Relaxed structures: Al2Cu

A uniaxial stress strained Al2Cu along [100]. Positive strain is tensile. Indices refer to the conventional cell of the ordered crystal (I4/mmm). On the cubic axes of the simpler crystal in which Al and Cu aren't told apart, [100] is of the type <110>. The atoms and the rest of the lattice relaxed, so that the only stress is the imposed one.

Al2Cu (I4/mmm), -2% uniaxial strain along [100], relaxed in PBEsol (VASP):
{"group": "Immm", "cell": {"a": 2.707, "b": 2.782, "c": 11.271}, "sites": [["Al", "4i", 0, 0, 0.3459], ["Cu", "2a", 0, 0, 0]]}

Al2Cu (I4/mmm), -1% uniaxial strain along [100], relaxed in PBEsol (VASP):
{"group": "Immm", "cell": {"a": 2.735, "b": 2.772, "c": 11.249}, "sites": [["Al", "4i", 0, 0, 0.346], ["Cu", "2a", 0, 0, 0]]}

Al2Cu (I4/mmm), +1% uniaxial strain along [100], relaxed in PBEsol (VASP):
{"group": "Immm", "cell": {"a": 2.754, "b": 2.79, "c": 11.198}, "sites": [["Al", "4i", 0, 0, 0.3464], ["Cu", "2a", 0, 0, 0]]}

Al2Cu (I4/mmm), +2% uniaxial strain along [100], relaxed in PBEsol (VASP):
{"group": "Immm", "cell": {"a": 2.748, "b": 2.818, "c": 11.167}, "sites": [["Al", "4i", 0, 0, 0.3466], ["Cu", "2a", 0, 0, 0]]}

Al2Cu (I4/mmm), +2% uniaxial strain along [100], other dimensions held, relaxed in PBEsol (VASP):
{"group": "Immm", "cell": {"a": 2.762, "b": 2.818, "c": 11.226}, "sites": [["Al", "4i", 0, 0, 0.3468], ["Cu", "2a", 0, 0, 0]]}
